Relaxed structures: Cs2ScAgCl6

The Sc and Ag atoms of Cs2ScAgCl6 were arranged in different patterns on the sites that they share. All patterns used one cell of 20 atoms with 4 of these sites, and the atoms and the lattice relaxed.

Cs2ScAgCl6 (I4/mmm), relaxed in PBEsol (VASP):
{"group": "I4/mmm", "cell": {"a": 7.297, "c": 10.318}, "sites": [["Ag", "2b", 0, 0, 0.5], ["Cl", "4e", 0, 0, 0.2402], ["Cl", "8h", 0.2402, 0.2402, 0], ["Cs", "4d", 0, 0.5, 0.25], ["Sc", "2a", 0, 0, 0]]}

Cs2ScAgCl6 (P4/mmm), P4/mmm order with 67% unlike pairs, relaxed in PBEsol (VASP):
{"group": "P4/mmm", "cell": {"a": 7.441, "c": 5.045}, "sites": [["Ag", "1a", 0, 0, 0], ["Cl", "1b", 0, 0, 0.5], ["Cl", "1d", 0.5, 0.5, 0.5], ["Cl", "4j", 0.2677, 0.2677, 0], ["Cs", "2e", 0, 0.5, 0.5], ["Sc", "1c", 0.5, 0.5, 0]]}

Cs2ScAgCl6 (P4/mmm), P4/mmm order with 33% unlike pairs, relaxed in PBEsol (VASP):
{"group": "P4/mmm", "cell": {"a": 5.081, "c": 10.91}, "sites": [["Ag", "1d", 0.5, 0.5, 0.5], ["Cl", "2e", 0, 0.5, 0.5], ["Cl", "2f", 0, 0.5, 0], ["Cl", "2h", 0.5, 0.5, 0.221], ["Cs", "2g", 0, 0, 0.2838], ["Sc", "1c", 0.5, 0.5, 0]]}
